Relaxed structures: TiSi2

One point defect at a time was put into TiSi2: Si vacancy (8-fold site); Ti vacancy; Si-on-Ti antisite. The perfect cell has 30 atoms. Its lattice was held, and the atoms relaxed.

A neutral Si vacancy (8-fold site) in TiSi2 (Cmcm), 30-atom cell, relaxed in r2SCAN (VASP):
29
Lattice="1.7643 -6.7664 3.565 -1.7643 -6.7664 -3.565 7.0573 0 -3.565" pbc="T T T"
Si 3.539 -7.551 -4.464
Ti 1.807 -5.392 -4.463
Si 5.284 -10.141 -4.419
Ti 5.286 -5.374 -4.446
Si 5.293 -12.736 -2.674
Si 7.128 -10.157 -2.723
Ti 5.293 -8.153 -2.674
Ti 1.765 -8.128 -2.72
Si 3.526 -6.01 -2.657
Si 7.06 -6.01 -2.69
Si 0.004 -5.93 -2.676
Si 1.714 -3.395 -2.742
Si 5.293 -3.393 -2.674
Ti 3.527 -1.385 -2.677
Ti 7.059 -1.385 -2.67
Si 3.458 -10.157 -2.625
Si 5.302 -10.141 -0.929
Si 0.045 -7.616 -0.904
Si 3.484 -7.616 -0.879
Si 7.047 -7.551 -0.884
Ti 1.764 -5.374 -0.891
Ti 5.3 -5.374 -0.902
Si 0.043 -3.371 -0.874
Si 3.486 -3.371 -0.908
Si 1.764 -0.754 -0.891
Ti 1.764 -8.128 0.938
Si 3.524 -5.93 0.893
Si 1.815 -3.395 0.96
Ti 1.722 -5.392 2.681

A neutral Ti vacancy in TiSi2 (Cmcm), 30-atom cell, relaxed in r2SCAN (VASP):
29
Lattice="1.7643 -6.7664 3.565 -1.7643 -6.7664 -3.565 7.0573 0 -3.565" pbc="T T T"
Si 5.306 -10.195 -4.454
Si 3.52 -7.539 -4.479
Ti 5.299 -5.387 -4.438
Si 5.393 -12.684 -2.727
Si 3.529 -10.157 -2.674
Si 7.054 -10.25 -2.701
Ti 1.762 -8.181 -2.661
Ti 5.295 -8.181 -2.686
Si 3.529 -6.008 -2.674
Si -0.122 -5.903 -2.748
Si 1.772 -3.389 -2.674
Si 5.285 -3.389 -2.674
Ti 3.529 -1.402 -2.674
Si 7.18 -5.903 -2.599
Ti 7.067 -1.412 -2.647
Ti 3.521 -12.164 -0.892
Si 1.752 -10.195 -0.893
Si 5.295 -10.143 -0.89
Si 0 -7.451 -0.891
Si 3.537 -7.539 -0.869
Si 7.092 -7.517 -0.89
Ti 1.758 -5.387 -0.909
Ti 5.3 -5.397 -0.891
Si 0 -3.364 -0.891
Si 3.526 -3.376 -0.892
Si 1.73 -0.751 -0.892
Ti 1.754 -8.179 0.865
Si 3.429 -5.918 0.944
Si 1.768 -3.484 0.918

A neutral Si-on-Ti antisite in TiSi2 (Cmcm), 30-atom cell, relaxed in r2SCAN (VASP):
30
Lattice="1.7643 -6.7664 3.565 -1.7643 -6.7664 -3.565 7.0573 0 -3.565" pbc="T T T"
Si 5.238 -10.113 -4.463
Si 3.516 -7.557 -4.466
Ti 5.29 -5.393 -4.441
Si 5.35 -12.766 -2.715
Si 3.529 -10.18 -2.674
Ti 1.775 -8.172 -2.667
Ti 5.282 -8.172 -2.68
Si -0.072 -5.983 -2.726
Si 3.529 -6.004 -2.674
Si 1.775 -3.406 -2.659
Si 5.283 -3.406 -2.689
Ti 3.529 -1.426 -2.674
Ti 7.056 -1.428 -2.652
Si 7.043 -10.132 -2.625
Si 7.129 -5.983 -2.622
Ti 3.538 -12.165 -0.889
Si 0 -11.794 -0.891
Si 5.276 -10.163 -0.888
Si 1.82 -10.113 -0.884
Si 3.541 -7.557 -0.881
Si 7.073 -7.592 -0.893
Si 0 -7.504 -0.891
Ti 1.767 -5.393 -0.906
Ti 5.284 -5.398 -0.893
Si 0 -3.409 -0.891
Si 3.545 -3.396 -0.895
Si 1.749 -0.825 -0.89
Si 1.778 -3.365 0.843
Ti 1.766 -8.194 0.87
Si 3.472 -6 0.933

A neutral Si-on-Ti antisite in TiSi2 (Cmcm), 30-atom cell, relaxed in PBEsol (VASP):
30
Lattice="1.7588 -6.6736 3.5563 -1.7588 -6.6736 -3.5563 7.035 0 -3.5563" pbc="T T T"
Si 5.231 -9.983 -4.453
Si 3.509 -7.48 -4.451
Ti 5.27 -5.319 -4.428
Si 5.314 -12.553 -2.696
Si 3.518 -10.029 -2.667
Ti 1.762 -8.047 -2.659
Ti 5.274 -8.047 -2.675
Si -0.049 -5.861 -2.705
Si 3.518 -5.891 -2.667
Si 1.77 -3.35 -2.654
Si 5.265 -3.35 -2.68
Ti 3.518 -1.379 -2.667
Si 7.023 -10.014 -2.636
Si 7.084 -5.861 -2.629
Ti 7.036 -1.394 -2.645
Ti 3.529 -11.995 -0.885
Si 0 -11.8 -0.889
Si 1.804 -9.983 -0.881
Si 5.264 -10.008 -0.885
Si 3.526 -7.48 -0.884
Si 7.051 -7.507 -0.891
Si 0 -7.424 -0.889
Ti 1.765 -5.319 -0.907
Ti 5.265 -5.322 -0.894
Si 0 -3.353 -0.889
Si 3.53 -3.335 -0.893
Si 1.743 -0.833 -0.887
Ti 1.758 -8.068 0.867
Si 3.48 -5.88 0.918
Si 1.771 -3.34 0.857
